Fe3Co4Si (P4/mmm)

This crystal was built from Fe3Co4Ge (P4/mmm) by replacing Ge by Si.

Method
PBEsol: plane-wave DFT (VASP), gave the structure
PET-OMat-S: machine-learned potential, relaxed for itself
TM: meta-GGA DFT (VASP), at the PBEsol geometry

Computing times, on virtual CPUs of a shared AMD EPYC server
Method | k-points | One run
PBEsol (VASP) | 10×10×7 | not given
TM (VASP) | 10×10×7 | not given
PET-OMat-S | n/a | under 1 s on 1 CPU
PBEsol+DMFT (w2dynamics) | 12×12×8 | 13 min on 16 CPUs
One run is the wall time to compute the 8-atom cell from scratch, at fixed geometry with those k-points, plus any analysis of its bands, orbitals and charges, which differs between methods. DMFT's k-points and times are for primitive cells, which can have fewer atoms, and one run covers its bands and all the iterations of its loop.

The anisotropy is the energy with the spins across an axis, as a mean over such directions, less that with them along it. Here that axis is the crystal's main axis of symmetry. It is the spin-orbit part alone, with no dipolar or shape energy, for a perfectly ordered crystal at 0 K, from the magnetic force theorem on a finer k-mesh than the one listed (in the first method, 17×17×12). In tests on 17 metals, PBEsol gave the measured sign for 16, but came within a factor of two for only 10. TM is Tao and Mo's meta-GGA, which comes from an expansion of the density matrix. The spins were started parallel, and another order may lie lower.

Properties
Property | Method and value
Formation energy (eV/atom) | PBEsol gives −0.210, PET-OMat-S gives −0.209
Spin moment per atom (μB) | PBEsol gives 1.72, TM gives 1.79
Volume per atom (Å³) | PBEsol gives 10.79, PET-OMat-S gives 11.27
Magnetocrystalline anisotropy (positive for an easy axis), in meV/atom | PBEsol gives −0.009
Magnetocrystalline anisotropy per volume (positive for an easy axis), in MJ/m³ | PBEsol gives −0.13

It has no band gap in PBEsol, and the states at the Fermi level are mainly Fe d and Co d. Dynamical mean-field theory (PBEsol+DMFT in w2dynamics; U = 7.3 eV and J = 0.88 eV on Co d; U = 6.6 eV and J = 0.82 eV on Fe d) describes the paramagnet at 600 K. Such results depend on U and J. The paramagnet is a bad metal, in which d electrons of Fe scatter too strongly to form quasiparticles, so it has no mass enhancement. It has unscreened d moments of up to 2.5 μB.

Stability
At 0 K, PET-OMat-S finds no imaginary vibration in a supercell of 64 atoms.

Structure
Tetragonal, P4/mmm (No. 123), with a = 3.910 Å, c = 5.645 Å
Fe 1a (0, 0, 0), 1b (0, 0, 1/2), 1c (1/2, 1/2, 0)
Co 4i (0, 1/2, 0.256)
Si 1d (1/2, 1/2, 1/2)